Monoclinic Sr2HfTaO6 from first principles

This crystal was derived from Sr2HfRuO6 (C2/m; itself made from SrRuO3 by substitution) by replacing Ru by Ta.

Method
PBEsol: plane-wave DFT (VASP), gave the structure
MACE-MPA-0: machine-learned potential, relaxed for itself

Computing times, on virtual CPUs of a shared server
Method | k-points | One run
PBEsol (VASP) | 7×7×7 | 2.2 min on 4 CPUs
r2SCAN (VASP) | 7×7×7 | 3.9 min on 8 CPUs
MACE-MPA-0 | n/a | under 1 s on 1 CPU
One run is the wall time to compute the 10-atom cell from scratch, at fixed geometry with those k-points, plus any analysis of its bands, orbitals and charges, which differs between methods.

The density of states is a broadened average over interpolated bands, and can be 20% or more from the value at the Fermi level itself.

Structure
The crystal is monoclinic (C2/m). Its primitive cell in POSCAR format:
Sr2HfTaO6
1.0
2.8638 -2.8566 4.0269
2.8638 2.8566 4.0269
-5.7457 0 -0.0035
O Sr Ta Hf
6 2 1 1
Direct
0.284 0.778 0.7845
0.2535 0.2535 0.695
0.222 0.716 0.2155
0.778 0.284 0.7845
0.7465 0.7465 0.305
0.716 0.222 0.2155
0.2495 0.2495 0.2446
0.7505 0.7505 0.7554
0.5 0.5 0
0 0 0.5

Properties
Method | Formation energy (eV/atom) | Volume per atom (Å³) | Bulk modulus (GPa) | Density of states at E_F (states/eV per atom)
PBEsol | −3.225 | 13.21 | n/a | 0.21
MACE-MPA-0 | −3.267 | 13.65 | 157 | n/a

It has no band gap in PBEsol, and the states at the Fermi level are mainly Ta d and Hf d.

Stability
At 0 K, MACE-MPA-0 finds it unstable, with imaginary vibration in a supercell of 80 atoms (down to 43i cm⁻¹).